Computed properties of Mg2PI (R3m)

Mg2PI was derived from Mg2AsBr (R3m; itself made from CdTe by substitution) by replacing Br by I, then replacing As by P.

Method
VASP relaxed the cell in PBE+D3(BJ), with PBE PAW potentials (Mg, P, I), a 370 eV cutoff, Gaussian smearing of 0.02 eV. That geometry also served for G0W0@PBE (VASP) and LDA+SOC (GPAW).

Computing times, on virtual CPUs of a shared server
Method | k-points | One run
PBE+D3(BJ) (VASP) | 7×7×7 | not given
LDA+SOC (GPAW) | 7×7×7 | 5.2 min on 2 CPUs
HSE06@PBE (GPAW) | 4×4×4 | 2.6 min on 2 CPUs
G0W0@PBE (VASP) | 3×3×3 | not given
One run is the wall time to compute the 4-atom cell from scratch, at fixed geometry with those k-points, plus any analysis of its bands, orbitals and charges, which differs between methods.

The G0W0@PBE gap is rough, as its k-mesh is coarse. The formation energy's elemental references include the I2 molecule and orthorhombic P.

Structure
The crystal is trigonal (R3m). Its primitive cell in JSON:
{"lattice_angstrom": [[-4.2848, 0.0, 0.0], [2.1424, 3.7108, 0.0], [-2.1424, -1.2369, -7.3065]], "species": ["Mg", "Mg", "P", "I"], "fractional": [[0.9763, 0.0237, 0.0711], [0.5269, 0.4731, 0.4192], [0.8679, 0.1321, 0.3964], [0.3789, 0.6211, 0.8633]]}

Stability
At 0 K, PBE+D3(BJ) finds no imaginary vibration at the zone centre, though the machine-learned potential SevenNet-l3i5+D3(BJ) finds almost no stiffness against one strain.

Properties
Band gap (eV): PBE+D3(BJ) gives 1.15, G0W0@PBE gives 2.16, LDA+SOC gives 0.95
Formation energy (eV/atom): PBE+D3(BJ) gives −0.680
Volume per atom (Å³): PBE+D3(BJ) gives 29.04
Bulk modulus (GPa): PBE+D3(BJ) gives 29

In PBE+D3(BJ) the gap is direct; the valence edge is mainly P p; the conduction edge is mainly I s and Mg s. Local-orbital vdW-DF2 in the program SIESTA disagrees on the volume per atom, giving 32.63 Å³.